Crystal record: Li2HfWS6 (R3)

Li2HfWS6 was derived from Li2HfWO6 (R3; itself made from LiTaO3 by substitution) by replacing O by S.

Method
We optimised the atoms and lattice with plane-wave PBE in Quantum ESPRESSO, keeping the symmetry. We then ran the hybrid HSE06@PBE (GPAW) and mBJ (VASP) on the result. For comparison we relaxed it with the machine-learned potential PET-MAD-S 1.6.

Computing times, on virtual CPUs of a shared server
Method | k-points | One run
PBE (Quantum ESPRESSO) | 5×5×5 | 3.2 min on 4 CPUs
mBJ (VASP) | 5×5×5 | not given
HSE06@PBE (GPAW) | 3×3×3 | not given
PET-MAD-S 1.6 | n/a | under 1 s on 1 CPU
One run is the wall time to compute the 10-atom cell from scratch, at fixed geometry with those k-points, plus any analysis of its bands, orbitals and charges, which differs between methods.

The HSE06@PBE k-mesh misses a band edge, which was reached by a step of 0.14 eV along the PBE bands. Spin-orbit coupling is left out of the properties listed below, though the crystal holds W. The formation energy's elemental references include the S8 molecule.

Properties
Band gap (eV): PBE gives 0.71, HSE06@PBE gives 1.45, mBJ gives 1.01
Formation energy (eV/atom): PBE gives −0.927
Volume per atom (Å³): PBE gives 19.64, PET-MAD-S 1.6 gives 19.25
Harmonic-mean hole mass (m_e): mBJ gives 1.18

In PBE the gap is indirect; the valence edge is mainly S p; the conduction edge is mainly W d and S p.

Stability
At 0 K, PET-MAD-S 1.6 finds it unstable against strain.

Structure
{"space_group": "R3 (No. 146, hexagonal axes)", "abc_angstrom": [6.367, 6.367, 16.781], "angles": [90, 90, 120], "sites": [["Li", "3a", 0, 0, 0.3027], ["Li", "3a", 0, 0, 0.7852], ["S", "9b", 0.0094, 0.6375, 0.2313], ["S", "9b", 0.0349, 0.3542, 0.0666], ["Hf", "3a", 0, 0, 0.9975], ["W", "3a", 0, 0, 0.4974]]}

Li has 6 S at 2.44 to 2.80 Å; Hf has 6 S at 2.44 to 2.66 Å; W has 6 S at 2.28 to 2.54 Å.